Relaxed structures: InGa2AlAs4

In InGa2AlAs4, every In atom was replaced by Y, Au or Tl. Each began in the structure of InGa2AlAs4, and the atoms and the lattice relaxed within its symmetry.

InGa2AlAs4 (I-42m), relaxed in WC (GPAW):
{"group": "I-42m", "cell": {"a": 5.78, "c": 11.575}, "sites": [["Al", "2a", 0, 0, 0], ["As", "8i", 0.238, 0.238, 0.8708], ["Ga", "4d", 0, 0.5, 0.25], ["In", "2b", 0, 0, 0.5]]}

InGa2AlAs4 (I-42m), relaxed in BEEF-vdW (VASP):
{"group": "I-42m", "cell": {"a": 5.881, "c": 11.755}, "sites": [["Al", "2a", 0, 0, 0], ["As", "8i", 0.2366, 0.2366, 0.8708], ["Ga", "4d", 0, 0.5, 0.25], ["In", "2b", 0, 0, 0.5]]}

InGa2AlAs4 (I-42m), relaxed in r2SCAN+SOC (our DFT code):
{"group": "I-42m", "cell": {"a": 5.775, "c": 11.563}, "sites": [["Al", "2a", 0, 0, 0], ["As", "8i", 0.2374, 0.2374, 0.8702], ["Ga", "4d", 0, 0.5, 0.25], ["In", "2b", 0, 0, 0.5]]}

InGa2AlAs4 (I-42m), relaxed in revM06 (VASP):
{"group": "I-42m", "cell": {"a": 5.754, "c": 11.513}, "sites": [["Al", "2a", 0, 0, 0], ["As", "8i", 0.2367, 0.2367, 0.8706], ["Ga", "4d", 0, 0.5, 0.25], ["In", "2b", 0, 0, 0.5]]}

YGa2AlAs4 (I-42m), relaxed in PBEsol (our DFT code):
{"group": "I-42m", "cell": {"a": 5.866, "c": 11.732}, "sites": [["Al", "2a", 0, 0, 0], ["As", "8i", 0.2291, 0.2291, 0.8665], ["Ga", "4d", 0, 0.5, 0.25], ["Y", "2b", 0, 0, 0.5]]}

YGa2AlAs4 (I-42m), relaxed in r2SCAN+SOC (our DFT code):
{"group": "I-42m", "cell": {"a": 5.896, "c": 11.731}, "sites": [["Al", "2a", 0, 0, 0], ["As", "8i", 0.2281, 0.2281, 0.8665], ["Ga", "4d", 0, 0.5, 0.25], ["Y", "2b", 0, 0, 0.5]]}

YGa2AlAs4 (I-42m), relaxed in HSE06 (our DFT code):
{"group": "I-42m", "cell": {"a": 5.909, "c": 11.739}, "sites": [["Al", "2a", 0, 0, 0], ["As", "8i", 0.228, 0.228, 0.8666], ["Ga", "4d", 0, 0.5, 0.25], ["Y", "2b", 0, 0, 0.5]]}

AuGa2AlAs4 (I-42m), relaxed in PBEsol (our DFT code):
{"group": "I-42m", "cell": {"a": 5.561, "c": 11.885}, "sites": [["Al", "2a", 0, 0, 0], ["As", "8i", 0.2479, 0.2479, 0.872], ["Au", "2b", 0, 0, 0.5], ["Ga", "4d", 0, 0.5, 0.25]]}

AuGa2AlAs4 (I-42m), relaxed in r2SCAN+SOC (our DFT code):
{"group": "I-42m", "cell": {"a": 5.575, "c": 11.882}, "sites": [["Al", "2a", 0, 0, 0], ["As", "8i", 0.2468, 0.2468, 0.8719], ["Au", "2b", 0, 0, 0.5], ["Ga", "4d", 0, 0.5, 0.25]]}

AuGa2AlAs4 (I-42m), relaxed in HSE06 (our DFT code):
{"group": "I-42m", "cell": {"a": 5.553, "c": 12.058}, "sites": [["Al", "2a", 0, 0, 0], ["As", "8i", 0.2461, 0.2461, 0.8712], ["Au", "2b", 0, 0, 0.5], ["Ga", "4d", 0, 0.5, 0.25]]}

TlGa2AlAs4 (I-42m), relaxed in PBEsol (our DFT code):
{"group": "I-42m", "cell": {"a": 5.79, "c": 11.625}, "sites": [["Al", "2a", 0, 0, 0], ["As", "8i", 0.2339, 0.2339, 0.8684], ["Ga", "4d", 0, 0.5, 0.25], ["Tl", "2b", 0, 0, 0.5]]}

TlGa2AlAs4 (I-42m), relaxed in WC (GPAW):
{"group": "I-42m", "cell": {"a": 5.806, "c": 11.647}, "sites": [["Al", "2a", 0, 0, 0], ["As", "8i", 0.2343, 0.2343, 0.8691], ["Ga", "4d", 0, 0.5, 0.25], ["Tl", "2b", 0, 0, 0.5]]}

TlGa2AlAs4 (I-42m), relaxed in BEEF-vdW (VASP):
{"group": "I-42m", "cell": {"a": 5.919, "c": 11.843}, "sites": [["Al", "2a", 0, 0, 0], ["As", "8i", 0.2319, 0.2319, 0.8688], ["Ga", "4d", 0, 0.5, 0.25], ["Tl", "2b", 0, 0, 0.5]]}

TlGa2AlAs4 (I-42m), relaxed in r2SCAN+SOC (our DFT code):
{"group": "I-42m", "cell": {"a": 5.797, "c": 11.627}, "sites": [["Al", "2a", 0, 0, 0], ["As", "8i", 0.2339, 0.2339, 0.8687], ["Ga", "4d", 0, 0.5, 0.25], ["Tl", "2b", 0, 0, 0.5]]}

TlGa2AlAs4 (I-42m), relaxed in revM06 (VASP):
{"group": "I-42m", "cell": {"a": 5.779, "c": 11.573}, "sites": [["Al", "2a", 0, 0, 0], ["As", "8i", 0.2332, 0.2332, 0.8691], ["Ga", "4d", 0, 0.5, 0.25], ["Tl", "2b", 0, 0, 0.5]]}

TlGa2AlAs4 (I-42m), relaxed in HSE06 (our DFT code):
{"group": "I-42m", "cell": {"a": 5.809, "c": 11.643}, "sites": [["Al", "2a", 0, 0, 0], ["As", "8i", 0.2343, 0.2343, 0.869], ["Ga", "4d", 0, 0.5, 0.25], ["Tl", "2b", 0, 0, 0.5]]}
